Relaxed structures: Co3Zn2Ge

In Co3Zn2Ge, every Ge atom was replaced by Si, Ga, Sn or Pb. Each began in the structure of Co3Zn2Ge, and the atoms and the lattice relaxed within its symmetry.

Co3Zn2Ge (P-3m1), relaxed in PBEsol (VASP):
{"group": "P-3m1", "cell": {"a": 3.994, "c": 4.914}, "sites": [["Co", "1a", 0, 0, 0], ["Co", "2d", "1/3", "2/3", 0.3486], ["Ge", "1b", 0, 0, 0.5], ["Zn", "2d", "1/3", "2/3", 0.8512]]}

Co3Zn2Ge (P-3m1), relaxed in optPBE-vdW (VASP):
{"group": "P-3m1", "cell": {"a": 4.067, "c": 5.005}, "sites": [["Co", "1a", 0, 0, 0], ["Co", "2d", "1/3", "2/3", 0.3502], ["Ge", "1b", 0, 0, 0.5], ["Zn", "2d", "1/3", "2/3", 0.8529]]}

Co3Zn2Si (P-3m1), relaxed in PBEsol (VASP):
{"group": "P-3m1", "cell": {"a": 3.941, "c": 4.865}, "sites": [["Co", "1a", 0, 0, 0], ["Co", "2d", "1/3", "2/3", 0.3507], ["Si", "1b", 0, 0, 0.5], ["Zn", "2d", "1/3", "2/3", 0.8475]]}

Co3Zn2Si (P-3m1), relaxed in optPBE-vdW (VASP):
{"group": "P-3m1", "cell": {"a": 4.008, "c": 4.953}, "sites": [["Co", "1a", 0, 0, 0], ["Co", "2d", "1/3", "2/3", 0.3526], ["Si", "1b", 0, 0, 0.5], ["Zn", "2d", "1/3", "2/3", 0.8492]]}

Co3Zn2Ga (P-3m1), relaxed in PBEsol (VASP):
{"group": "P-3m1", "cell": {"a": 4.003, "c": 4.906}, "sites": [["Co", "1a", 0, 0, 0], ["Co", "2d", "1/3", "2/3", 0.3391], ["Ga", "1b", 0, 0, 0.5], ["Zn", "2d", "1/3", "2/3", 0.841]]}

Co3Zn2Ga (P-3m1), relaxed in optPBE-vdW (VASP):
{"group": "P-3m1", "cell": {"a": 4.076, "c": 4.997}, "sites": [["Co", "1a", 0, 0, 0], ["Co", "2d", "1/3", "2/3", 0.3404], ["Ga", "1b", 0, 0, 0.5], ["Zn", "2d", "1/3", "2/3", 0.8421]]}

Co3Zn2Sn (P-3m1), relaxed in optPBE-vdW (VASP):
{"group": "P-3m1", "cell": {"a": 4.192, "c": 5.172}, "sites": [["Co", "1a", 0, 0, 0], ["Co", "2d", "1/3", "2/3", 0.3317], ["Sn", "1b", 0, 0, 0.5], ["Zn", "2d", "1/3", "2/3", 0.8513]]}

Co3Zn2Pb (P-3m1), relaxed in PBEsol (VASP):
{"group": "P-3m1", "cell": {"a": 4.155, "c": 5.182}, "sites": [["Co", "1a", 0, 0, 0], ["Co", "2d", "1/3", "2/3", 0.3225], ["Pb", "1b", 0, 0, 0.5], ["Zn", "2d", "1/3", "2/3", 0.8543]]}

Co3Zn2Pb (P-3m1), relaxed in optPBE-vdW (VASP):
{"group": "P-3m1", "cell": {"a": 4.235, "c": 5.303}, "sites": [["Co", "1a", 0, 0, 0], ["Co", "2d", "1/3", "2/3", 0.3217], ["Pb", "1b", 0, 0, 0.5], ["Zn", "2d", "1/3", "2/3", 0.8565]]}

Co3Zn2Sn (P-3m1), held on the lattice of Co3Zn2Ge, relaxed in r2SCAN (VASP):
{"group": "P-3m1", "cell": {"a": 4.004, "c": 4.928}, "sites": [["Co", "1a", 0, 0, 0], ["Co", "2d", "1/3", "2/3", 0.3291], ["Sn", "1b", 0, 0, 0.5], ["Zn", "2d", "1/3", "2/3", 0.8468]]}

Co3Zn2Sn (P-3m1), held on the lattice of Co3Zn2Ge, relaxed in PBEsol (VASP):
{"group": "P-3m1", "cell": {"a": 3.994, "c": 4.914}, "sites": [["Co", "1a", 0, 0, 0], ["Co", "2d", "1/3", "2/3", 0.3283], ["Sn", "1b", 0, 0, 0.5], ["Zn", "2d", "1/3", "2/3", 0.8459]]}

Co3Zn2Sn (P-3m1), held on the lattice of Co3Zn2Ge, relaxed in optPBE-vdW (VASP):
{"group": "P-3m1", "cell": {"a": 4.067, "c": 5.005}, "sites": [["Co", "1a", 0, 0, 0], ["Co", "2d", "1/3", "2/3", 0.3295], ["Sn", "1b", 0, 0, 0.5], ["Zn", "2d", "1/3", "2/3", 0.8476]]}
